Computed properties of La8S (P-62m)

La8S was modelled from La8Se (P-62m; itself made from Lu8Te by substitution) by replacing Se by S.

We optimised the atoms and lattice with plane-wave PBEsol in VASP, keeping the symmetry.

Computing times, on virtual CPUs of a shared server
Method | k-points | One run
PBEsol (VASP) | 4×4×9 | 3.4 min on 2 CPUs
One run is the wall time to compute the 9-atom cell from scratch, at fixed geometry with those k-points, plus any analysis of its bands, orbitals and charges, which differs between methods.

The density of states is a broadened average over interpolated bands, and can be 20% or more from the value at the Fermi level itself. The formation energy's elemental references include the S8 molecule.

Formation energy (eV/atom): PBEsol gives −0.394
Volume per atom (Å³): PBEsol gives 31.88
Density of states at E_F (states/eV per atom): PBEsol gives 1.34

It has no band gap in PBEsol, and the states at the Fermi level are mainly La d. The machine-learned potential PET-OMAD-S has no result, as it relaxes the crystal to another structure.

data_La8S
_symmetry_space_group_name_H-M 'P-62m'
_symmetry_Int_Tables_number 189
_cell_length_a 9.432
_cell_length_b 9.432
_cell_length_c 3.724
_cell_angle_alpha 90
_cell_angle_beta 90
_cell_angle_gamma 120
loop_
_atom_site_label
_atom_site_fract_x
_atom_site_fract_y
_atom_site_fract_z
S1 0 0 0.5
La1 0 0.2433 0
La2 0 0.6244 0.5
La3 0.3333 0.6667 0